Relaxed structures: RuCo2CuAl4

One point defect at a time was put into RuCo2CuAl4: Co vacancy (site 1 of 2); Ru vacancy. The perfect cell has 32 atoms. Its lattice was held, and the atoms relaxed.

RuCo2CuAl4 (P4/mmm), relaxed in r2SCAN (our DFT code):
{"group": "P4/mmm", "cell": {"a": 4.111, "c": 5.775}, "sites": [["Al", "4i", 0, 0.5, 0.2525], ["Co", "1a", 0, 0, 0], ["Co", "1d", 0.5, 0.5, 0.5], ["Cu", "1c", 0.5, 0.5, 0], ["Ru", "1b", 0, 0, 0.5]]}

RuCo2CuAl4 (P4/mmm), relaxed in PBEsol (our DFT code):
{"group": "P4/mmm", "cell": {"a": 4.109, "c": 5.761}, "sites": [["Al", "4i", 0, 0.5, 0.2522], ["Co", "1a", 0, 0, 0], ["Co", "1d", 0.5, 0.5, 0.5], ["Cu", "1c", 0.5, 0.5, 0], ["Ru", "1b", 0, 0, 0.5]]}

RuCo2CuAl4 (P4/mmm), relaxed in BEEF-vdW (VASP):
{"group": "P4/mmm", "cell": {"a": 4.159, "c": 5.832}, "sites": [["Al", "4i", 0, 0.5, 0.2526], ["Co", "1a", 0, 0, 0], ["Co", "1d", 0.5, 0.5, 0.5], ["Cu", "1c", 0.5, 0.5, 0], ["Ru", "1b", 0, 0, 0.5]]}

A neutral Co vacancy (site 1 of 2) in RuCo2CuAl4 (P4/mmm), 32-atom cell, relaxed in r2SCAN (our DFT code):
{"group": "I4/mmm", "cell": {"a": 8.222, "c": 11.549}, "sites": [["Al", "16n", 0, 0.2498, 0.3728], ["Al", "16n", 0, 0.2503, 0.126], ["Co", "2b", 0, 0, 0.5], ["Co", "4c", 0, 0.5, 0], ["Co", "8f", 0.25, 0.25, 0.25], ["Cu", "8h", 0.2447, 0.2447, 0.5], ["Ru", "4d", 0, 0.5, 0.25], ["Ru", "4e", 0, 0, 0.2487]]}

A neutral Co vacancy (site 1 of 2) in RuCo2CuAl4 (P4/mmm), 32-atom cell, relaxed in PBEsol (our DFT code):
{"group": "I4/mmm", "cell": {"a": 8.218, "c": 11.522}, "sites": [["Al", "16n", 0, 0.2499, 0.1256], ["Al", "16n", 0, 0.2499, 0.3728], ["Co", "2b", 0, 0, 0.5], ["Co", "4c", 0, 0.5, 0], ["Co", "8f", 0.25, 0.25, 0.25], ["Cu", "8h", 0.2448, 0.2448, 0.5], ["Ru", "4d", 0, 0.5, 0.25], ["Ru", "4e", 0, 0, 0.2489]]}

A neutral Co vacancy (site 1 of 2) in RuCo2CuAl4 (P4/mmm), 32-atom cell, relaxed in BEEF-vdW (VASP):
{"group": "I4/mmm", "cell": {"a": 8.317, "c": 11.663}, "sites": [["Al", "16n", 0, 0.2498, 0.3727], ["Al", "16n", 0, 0.2499, 0.1258], ["Co", "2b", 0, 0, 0.5], ["Co", "4c", 0, 0.5, 0], ["Co", "8f", 0.25, 0.25, 0.25], ["Cu", "8h", 0.2458, 0.2458, 0.5], ["Ru", "4d", 0, 0.5, 0.25], ["Ru", "4e", 0, 0, 0.2487]]}

A neutral Ru vacancy in RuCo2CuAl4 (P4/mmm), 32-atom cell, relaxed in r2SCAN (our DFT code):
{"group": "I4/mmm", "cell": {"a": 8.222, "c": 11.549}, "sites": [["Al", "16n", 0, 0.2387, 0.3819], ["Al", "16n", 0, 0.2511, 0.1238], ["Co", "4d", 0, 0.5, 0.25], ["Co", "4e", 0, 0, 0.2474], ["Co", "8h", 0.2478, 0.2478, 0], ["Cu", "8f", 0.25, 0.25, 0.25], ["Ru", "2a", 0, 0, 0], ["Ru", "4c", 0, 0.5, 0]]}

A neutral Ru vacancy in RuCo2CuAl4 (P4/mmm), 32-atom cell, relaxed in PBEsol (our DFT code):
{"group": "I4/mmm", "cell": {"a": 8.218, "c": 11.522}, "sites": [["Al", "16n", 0, 0.2387, 0.3817], ["Al", "16n", 0, 0.2512, 0.1241], ["Co", "4d", 0, 0.5, 0.25], ["Co", "4e", 0, 0, 0.2472], ["Co", "8h", 0.2477, 0.2477, 0], ["Cu", "8f", 0.25, 0.25, 0.25], ["Ru", "2a", 0, 0, 0], ["Ru", "4c", 0, 0.5, 0]]}

A neutral Ru vacancy in RuCo2CuAl4 (P4/mmm), 32-atom cell, relaxed in BEEF-vdW (VASP):
{"group": "I4/mmm", "cell": {"a": 8.317, "c": 11.663}, "sites": [["Al", "16n", 0, 0.2381, 0.3822], ["Al", "16n", 0, 0.2511, 0.1237], ["Co", "4d", 0, 0.5, 0.25], ["Co", "4e", 0, 0, 0.2476], ["Co", "8h", 0.2479, 0.2479, 0], ["Cu", "8f", 0.25, 0.25, 0.25], ["Ru", "2a", 0, 0, 0], ["Ru", "4c", 0, 0.5, 0]]}
